Magnetic moments of Gd3Si2O8Cl (C2/c)

The starting structure is that of La3Si2O8Cl (C2/c), with La replaced by Gd.

Method
VASP relaxed the atoms and the lattice in PBE+U, with PBE PAW potentials (O, Si, Cl, Gd), a 520 eV cutoff, Gaussian smearing of 0.05 eV, U = 6 eV on Gd f and 4×4×3 k-points along the computed cell's own vectors. The spins are collinear and spin–orbit coupling is left out, so no moment has an orbital part. An atom's moment is the part within a sphere round it, so the atoms' moments needn't add up to the cell's. In a test, a search of spin orders like the one below ended with antiparallel spins for three in four known antiferromagnets, and with parallel ones for seven in eight ferromagnets.

Computing times, on virtual CPUs of a shared Intel Xeon server
Method | k-points | Work | Runs | Total CPU time
PBE+U (VASP) | 4×4×3 | 1 cell of 28 atoms, relaxed | 4 | 18 h
A total includes any relaxation, mostly from another method's geometry, and further runs for band edges, spin states, other properties or references, whose cells and meshes can differ.

The PBE+U formation energy is against the pure elements, each relaxed by the same method. It includes the fitted corrections of Wang et al. (2021) that the Materials Project uses: −0.687 eV for each O and −0.614 eV for each Cl. In a test on known compounds, such values lay typically 0.05 eV per atom from measured enthalpies, and over 0.18 in one case of ten. It doesn't show whether the crystal is stable against other compounds.

Structure
The crystal is monoclinic (C2/c). Its 28-atom cell in JSON:
{"lattice_angstrom": [[7.0341, -3.1609, -0.0191], [7.0341, 3.1609, -0.0191], [-1.2348, 0.0, 8.5971]], "species": ["O", "O", "O", "O", "O", "O", "O", "O", "O", "O", "O", "O", "O", "O", "O", "O", "Si", "Si", "Si", "Si", "Cl", "Cl", "Gd", "Gd", "Gd", "Gd", "Gd", "Gd"], "fractional": [[0.617, 0.1068, 0.3603], [0.0585, 0.7877, 0.4743], [0.2087, 0.3185, 0.5825], [0.3185, 0.2087, 0.0825], [0.2123, 0.9415, 0.0257], [0.1068, 0.617, 0.8603], [0.383, 0.8932, 0.6397], [0.2659, 0.0443, 0.338], [0.7341, 0.9557, 0.662], [0.0443, 0.2659, 0.838], [0.6815, 0.7913, 0.9175], [0.9415, 0.2123, 0.5257], [0.7913, 0.6815, 0.4175], [0.7877, 0.0585, 0.9743], [0.8932, 0.383, 0.1397], [0.9557, 0.7341, 0.162], [0.8966, 0.7884, 0.9778], [0.1034, 0.2116, 0.0222], [0.2116, 0.1034, 0.5222], [0.7884, 0.8966, 0.4778], [0.5296, 0.4704, 0.75], [0.4704, 0.5296, 0.25], [0.0859, 0.9141, 0.75], [0.579, 0.7873, 0.1694], [0.2127, 0.421, 0.3306], [0.421, 0.2127, 0.8306], [0.7873, 0.579, 0.6694], [0.9141, 0.0859, 0.25]]}

Spin moments in μB, in the same order of atoms:
PBE+U: −0.01 −0.02 −0.02 −0.02 −0.02 −0.01 −0.01 −0.02 −0.02 −0.02 −0.02 −0.02 −0.02 −0.02 −0.01 −0.02 0.00 0.00 0.00 0.00 −0.02 −0.02 6.84 6.84 6.84 6.84 6.84 6.84

Results
Net spin moment of the 28-atom cell: PBE+U gives 42.00 μB
Formation energy: PBE+U gives −3.573 eV/atom
Volume: PBE+U gives 13.65 Å³ per atom

In PBE+U the state given has parallel spins, and a gap at the computed k-points. Its spins started with sizes of 7 μB on Gd. The crystal was first relaxed from a start with parallel spins, and two other patterns of signs were then tried at that geometry. The first state is the one given. The nearest other had antiparallel spins that cancel, and lay within 1 meV per atom of Gd of it, above or below. So small a difference leaves the true order open. The relaxation kept the symmetry of the atoms and their starting spins. Any distortions of under 0.02 Å were then averaged out.